Crystal record: Gd3SbO7 (Cmcm)

The starting structure is Materials Project mp-1191117.

VASP relaxed the atoms and the lattice in PBE+U, with PBE PAW potentials (O, Sb, Gd), a 520 eV cutoff, Gaussian smearing of 0.05 eV, U = 6 eV on Gd f and 4×4×3 k-points along the computed cell's own vectors. The spins are collinear and spin–orbit coupling is left out, so no moment has an orbital part. An atom's moment is the part within a sphere round it, so the atoms' moments needn't add up to the cell's. In a test, a search of spin orders like the one below ended with antiparallel spins for three in four known antiferromagnets, and with parallel ones for seven in eight ferromagnets.

Computing times, on virtual CPUs of a shared Intel Xeon server
Method | k-points | Work | Runs | Total CPU time
PBE+U (VASP) | 4×4×3 | 1 cell of 22 atoms, relaxed | 5 | 8.9 h
A total includes any relaxation, mostly from another method's geometry, and further runs for band edges, spin states, other properties or references, whose cells and meshes can differ.

The PBE+U formation energy is against the pure elements, each relaxed by the same method. It includes the fitted corrections of Wang et al. (2021) that the Materials Project uses: −0.687 eV for each O. In a test on known compounds, such values lay typically 0.05 eV per atom from measured enthalpies, and over 0.18 in one case of ten. It doesn't show whether the crystal is stable against other compounds.

The crystal is orthorhombic (Cmcm). Its 22-atom cell in JSON:
{"lattice_angstrom": [[3.7912, -5.3669, 0.0], [3.7912, 5.3669, 0.0], [0.0, 0.0, 7.6288]], "species": ["O", "O", "O", "O", "O", "O", "O", "O", "O", "O", "O", "O", "O", "O", "Sb", "Sb", "Gd", "Gd", "Gd", "Gd", "Gd", "Gd"], "fractional": [[0.6814, 0.9292, 0.4708], [0.9292, 0.6814, 0.5292], [0.6814, 0.9292, 0.0292], [0.9292, 0.6814, 0.9708], [0.3186, 0.0708, 0.5292], [0.0708, 0.3186, 0.4708], [0.3186, 0.0708, 0.9708], [0.0708, 0.3186, 0.0292], [0.9333, 0.0667, 0.75], [0.0667, 0.9333, 0.25], [0.3705, 0.6295, 0.75], [0.6295, 0.3705, 0.25], [0.6365, 0.3635, 0.75], [0.3635, 0.6365, 0.25], [0.0, 0.0, 0.5], [0.0, 0.0, 0.0], [0.5, 0.5, 0.5], [0.5, 0.5, 0.0], [0.5314, 0.9997, 0.75], [0.9997, 0.5314, 0.25], [0.4686, 0.0003, 0.25], [0.0003, 0.4686, 0.75]]}

Spin moments in μB, in the same order of atoms:
PBE+U: 0.00 0.00 0.00 0.00 0.00 0.00 0.00 0.00 0.00 0.00 0.00 0.00 0.00 0.00 0.00 0.00 6.84 −6.84 6.84 6.84 −6.84 −6.84

Net spin moment of the 22-atom cell: PBE+U gives 0.00 μB
Formation energy: PBE+U gives −3.348 eV/atom
Volume: PBE+U gives 14.11 Å³ per atom

In PBE+U the state given has antiparallel spins that cancel, and a gap at the computed k-points. Its spins started with sizes of 7 μB on Gd. The crystal was first relaxed from a start with parallel spins, and two other patterns of signs were then tried at that geometry. The lower lay 1 meV per atom of Gd below the first state, so it was relaxed in its turn and is the one given. The first had parallel spins, with a net moment of 42.00 μB for this cell. So small a difference leaves the true order open. The relaxation kept the symmetry of the atoms and their starting spins. Any distortions of under 0.02 Å were then averaged out.